Computed properties of Mg4TiSnO8 (P-1)

Mg4TiSnO8 was derived from Mg2ZrO4 (C2/m) by replacing 50% of the Zr by Ti in an ordered pattern, then replacing Zr by Sn.

How was it computed?
r2SCAN: meta-GGA DFT (VASP), gave the structure
HSE06: hybrid DFT (VASP), at the r2SCAN geometry
PBEsol: plane-wave DFT (VASP), relaxed for itself
PBEsol+U: local-orbital DFT (SIESTA; U = 3.5 eV on Ti 3d), at the r2SCAN geometry

Computing times, on virtual CPUs of a shared Intel Xeon server
Method | k-points | One run
r2SCAN (VASP) | 5×5×5 | not given
r2SCAN (GPAW) | 5×5×5 | 10 min on 8 CPUs
PBEsol (VASP) | 5×5×5 | not given
PBEsol+U (SIESTA) | 5×5×5 | not given
r2SCAN-L (VASP) | 5×5×5 | not given
mBJ (VASP) | 5×5×5 | not given
HSE06 (VASP) | 3×3×3 | not given
HSE06+BSE (VASP) | 5×5×4 | not given
One run is the wall time to compute the 14-atom cell from scratch, at fixed geometry with those k-points, plus any analysis of its bands, orbitals and charges, which differs between methods. The time of a method with +BSE in its name includes its semilocal bands and screening, but not the run whose gap it borrows.

Where are the atoms?
Triclinic, P-1 (No. 2), with a = 5.695 Å, b = 6.004 Å, c = 6.005 Å, α = 65.1°, β = 66.0°, γ = 84.2°
O 2i (0.680, 0.073, 0.235), 2i (0.327, 0.419, 0.258), 2i (0.102, 0.886, 0.316), 2i (0.100, 0.368, 0.836)
Mg 2i (0.290, 0.057, 0.416), 2i (0.714, 0.438, 0.085)
Ti 1a (0, 0, 0)
Sn 1g (0, 1/2, 1/2)

Mg has 5 O at 1.95 to 2.25 Å; Ti has 6 O at 1.94 to 2.04 Å; Sn has 6 O at 2.01 to 2.13 Å.

What does the calculation predict?
Property | r2SCAN | HSE06 | PBEsol | PBEsol+U
Band gap (eV) | 3.09 | 4.30 | 2.54 | 2.81
Formation energy (eV/atom) | −2.782 | n/a | −2.587 | n/a
Volume per atom (Å³) | 12.11 | n/a | 12.17 | n/a
Harmonic-mean electron mass (m_e) | 1.168 | n/a | 0.883 | n/a

In r2SCAN the gap is nearly direct; the valence edge is mainly O p; the conduction edge is mainly Ti d. Excitons were added by the Bethe-Salpeter equation (HSE06+BSE, in VASP), on PBEsol bands moved rigidly to the gap of HSE06. In tests, such excitons' binding energies lay up to 35% above those of published calculations. The ions are held still. In a polar crystal their screening weakens the real binding, at times severalfold if it is well under 1 eV. The equation's k-mesh and limited bands can put its refractive index 5% off, or 10% near the absorption edge. HSE06's gap is often 1 to 3 eV too narrow in a wide-gap crystal, and about 1 eV in a thin film, which puts the excitons too low by as much, and an index up to 15% too high. In HSE06+BSE, the lowest direct exciton's binding energy is 1.28 eV, the lowest bright exciton's energy is 3.48 eV and the mean refractive index at 589 nm is 2.02. The binding energy counts from the smallest direct gap, and that exciton is dark or weak.

What is known of its stability?
At 0 K, the machine-learned potential MACE-MPA-0 finds no imaginary vibration at the zone centre.